Crystal record: FeCo5Ni2 (Pm)

This crystal was derived from RuCo5Ni2 (Pm; itself made from Co by substitution) by replacing Ru by Fe.

The geometry is from r2SCAN (VASP, 450 eV cutoff) under symmetry constraints. Single-point runs followed with mTASK (VASP). Values from PBEsol (VASP) and the machine-learned potential MACE-MPA-0 follow a separate relaxation.

Computing times, on virtual CPUs of a shared Intel Xeon server
Method | k-points | One run
r2SCAN (VASP) | 8×14×5 | not given
PBEsol (VASP) | 8×14×5 | not given
mTASK (VASP) | 8×14×5 | not given
MACE-MPA-0 | n/a | under 1 s on 1 CPU
PBEsol+DMFT (w2dynamics) | 14×8×4 | 23 min on 16 CPUs
One run is the wall time to compute the 8-atom cell from scratch, at fixed geometry with those k-points, plus any analysis of its bands, orbitals and charges, which differs between methods. DMFT's k-points and times are for primitive cells, which can have fewer atoms, and one run covers its bands and all the iterations of its loop.

r2SCAN tends to overstate a metal's moments. mTASK is a more strongly nonlocal form of the meta-GGA TASK, made for the gaps of low-dimensional materials. The density of states is a broadened average over interpolated bands, and can be 20% or more from the value at the Fermi level itself. The spins were started parallel, and another order may lie lower.

The crystal is monoclinic (Pm). Its primitive cell in POSCAR format:
FeCo5Ni2
1.0
0 -0.0167 4.3106
2.4599 0 0
0 8.149 -0.0063
Co Ni Fe
5 2 1
Direct
0.1701 0.5 0.6274
0.6543 0 0.1201
0.339 0 0.3736
0.665 0 0.6327
0.3348 0 0.8725
0.16 0.5 0.1235
0.8369 0.5 0.8771
0.8399 0.5 0.3731

Formation energy (eV/atom): r2SCAN gives −0.013, PBEsol gives 0.011, MACE-MPA-0 gives 0.010
Spin moment per atom (μB): r2SCAN gives 1.65, PBEsol gives 1.46, mTASK gives 1.74
Volume per atom (Å³): r2SCAN gives 10.80, PBEsol gives 10.44, MACE-MPA-0 gives 11.06
Bulk modulus (GPa): MACE-MPA-0 gives 188
Density of states at E_F (states/eV per atom): r2SCAN gives 0.72, PBEsol gives 0.98, mTASK gives 0.61

It has no band gap in r2SCAN, and the states at the Fermi level are mainly Co d. Dynamical mean-field theory (PBEsol+DMFT in w2dynamics; U = 7.3 eV and J = 0.88 eV on Co d; U = 6.6 eV and J = 0.82 eV on Fe d; U = 8.5 eV and J = 0.93 eV on Ni d) describes the paramagnet at 600 K. Such results depend on U and J. The paramagnet is a metal whose carriers scatter off the localised d electrons of Fe, so no mass enhancement is given. It has unscreened d moments of up to 1.9 μB.

At 0 K, MACE-MPA-0 finds no imaginary vibration in a supercell of 64 atoms.